Monoclinic TaZrW2C4 from first principles

TaZrW2C4 was modelled from HfZrW2C4 (P2/m; itself made from HfWC2 by substitution) by replacing Hf by Ta.

Method
Structure relaxed by r2SCAN in our DFT code. Relaxed separately: PBEsol (our DFT code), the machine-learned potential PET-OMAD-S and the hybrid HISS (our DFT code).

Computing times, on virtual CPUs of a shared AMD EPYC server
Method | k-points | One run
r2SCAN (our DFT code) | 7×12×7 | 1.6 min on 1 CPU
PBEsol (our DFT code) | 7×12×7 | 87 s on 1 CPU
OFR2 (VASP) | 7×12×7 | not given
r2SCAN+SOC (our DFT code) | 7×12×7 | 1.9 min on 2 CPUs
HSE06 (our DFT code) | 6×10×6 | 63 s on 4 CPUs
HISS (our DFT code) | 6×10×6 | 88 s on 4 CPUs
PET-OMAD-S | n/a | under 1 s on 1 CPU
One run is the wall time to compute the 8-atom cell from scratch, at fixed geometry with those k-points, plus any analysis of its bands, orbitals and charges, which differs between methods.

A machine-learned potential finds that this structure, once disturbed, distorts and gains at least 16 meV per atom. The formation energy's elemental references include diamond-cubic C. HISS tends to make a metal's bands too wide and its moments too large, so a GGA is often nearer to measurement. HISS is a doubly range-separated hybrid on PBE, with exact exchange only at middle range. The density of states is a broadened average over interpolated bands, and can be 20% or more from the value at the Fermi level itself.

Structure
Monoclinic, P2/m (No. 10), with a = 5.439 Å, b = 3.159 Å, c = 5.478 Å, β = 109.5°
C 2m (0.743, 0, 0.254), 2n (0.262, 1/2, 0.260)
Zr 1a (0, 0, 0)
Ta 1f (0, 1/2, 1/2)
W 1g (1/2, 0, 1/2), 1e (1/2, 1/2, 0)

Properties
Property | Method and value
Formation energy (eV/atom) | r2SCAN gives −0.396, PBEsol gives −0.378, PET-OMAD-S gives −0.377
Volume per atom (Å³) | r2SCAN gives 11.09, PBEsol gives 10.90, PET-OMAD-S gives 10.91, HISS gives 10.83
Bulk modulus (GPa) | r2SCAN gives 332, PBEsol gives 340, PET-OMAD-S gives 305
Density of states at E_F (states/eV per atom) | r2SCAN gives 0.32, PBEsol gives 0.33, HISS gives 0.25
Shear modulus (GPa) | r2SCAN gives 216, PBEsol gives 217, PET-OMAD-S gives 159
Debye temperature from elasticity (K) | r2SCAN gives 605, PBEsol gives 606, PET-OMAD-S gives 521
Highest phonon at Γ (cm⁻¹) | PBEsol gives 704, PET-OMAD-S gives 721

It has no band gap in r2SCAN. It has none in HSE06 or HISS either.

Stability
At 0 K, PBEsol finds it unstable, with imaginary vibration at the zone centre (down to 89i cm⁻¹).